Relaxed structures: Sc2InN3

In Sc2InN3, every In atom was replaced by Al or Ga. Each began in the structure of Sc2InN3, and the atoms and the lattice relaxed within its symmetry.

Sc2InN3 (Pmmm), relaxed in HSE06:
{"group": "Pmmm", "cell": {"a": 3.213, "b": 4.557, "c": 9.607}, "sites": [["In", "2t", 0.5, 0.5, 0.1696], ["N", "1d", 0.5, 0, 0.5], ["N", "1e", 0, 0.5, 0], ["N", "2r", 0, 0.5, 0.3413], ["N", "2s", 0.5, 0, 0.1671], ["Sc", "1a", 0, 0, 0], ["Sc", "1h", 0.5, 0.5, 0.5], ["Sc", "2q", 0, 0, 0.3346]]}

Sc2AlN3 (Pmmm), relaxed in r2SCAN:
{"group": "Pmmm", "cell": {"a": 3.08, "b": 4.406, "c": 9.244}, "sites": [["Al", "2t", 0.5, 0.5, 0.1635], ["N", "1d", 0.5, 0, 0.5], ["N", "1e", 0, 0.5, 0], ["N", "2r", 0, 0.5, 0.3198], ["N", "2s", 0.5, 0, 0.1647], ["Sc", "1a", 0, 0, 0], ["Sc", "1h", 0.5, 0.5, 0.5], ["Sc", "2q", 0, 0, 0.3278]]}

Sc2GaN3 (Pmmm), relaxed in HSE06:
{"group": "Pmmm", "cell": {"a": 3.115, "b": 4.441, "c": 9.303}, "sites": [["Ga", "2t", 0.5, 0.5, 0.166], ["N", "1d", 0.5, 0, 0.5], ["N", "1e", 0, 0.5, 0], ["N", "2r", 0, 0.5, 0.3272], ["N", "2s", 0.5, 0, 0.1655], ["Sc", "1a", 0, 0, 0], ["Sc", "1h", 0.5, 0.5, 0.5], ["Sc", "2q", 0, 0, 0.3289]]}

Sc2GaN3 (Pmmm), relaxed in r2SCAN:
{"group": "Pmmm", "cell": {"a": 3.122, "b": 4.455, "c": 9.32}, "sites": [["Ga", "2t", 0.5, 0.5, 0.1661], ["N", "1d", 0.5, 0, 0.5], ["N", "1e", 0, 0.5, 0], ["N", "2r", 0, 0.5, 0.327], ["N", "2s", 0.5, 0, 0.1655], ["Sc", "1a", 0, 0, 0], ["Sc", "1h", 0.5, 0.5, 0.5], ["Sc", "2q", 0, 0, 0.3289]]}

Sc2GaN3 (Pmmm), held on the lattice of Sc2InN3, relaxed in HSE06:
{"group": "Pmmm", "cell": {"a": 3.213, "b": 4.557, "c": 9.607}, "sites": [["Ga", "2t", 0.5, 0.5, 0.1667], ["N", "1d", 0.5, 0, 0.5], ["N", "1e", 0, 0.5, 0], ["N", "2r", 0, 0.5, 0.328], ["N", "2s", 0.5, 0, 0.1657], ["Sc", "1a", 0, 0, 0], ["Sc", "1h", 0.5, 0.5, 0.5], ["Sc", "2q", 0, 0, 0.3286]]}

Sc2GaN3 (Pmmm), held on the lattice of Sc2InN3, relaxed in r2SCAN:
{"group": "Pmmm", "cell": {"a": 3.221, "b": 4.571, "c": 9.631}, "sites": [["Ga", "2t", 0.5, 0.5, 0.1669], ["N", "1d", 0.5, 0, 0.5], ["N", "1e", 0, 0.5, 0], ["N", "2r", 0, 0.5, 0.3281], ["N", "2s", 0.5, 0, 0.1658], ["Sc", "1a", 0, 0, 0], ["Sc", "1h", 0.5, 0.5, 0.5], ["Sc", "2q", 0, 0, 0.3287]]}
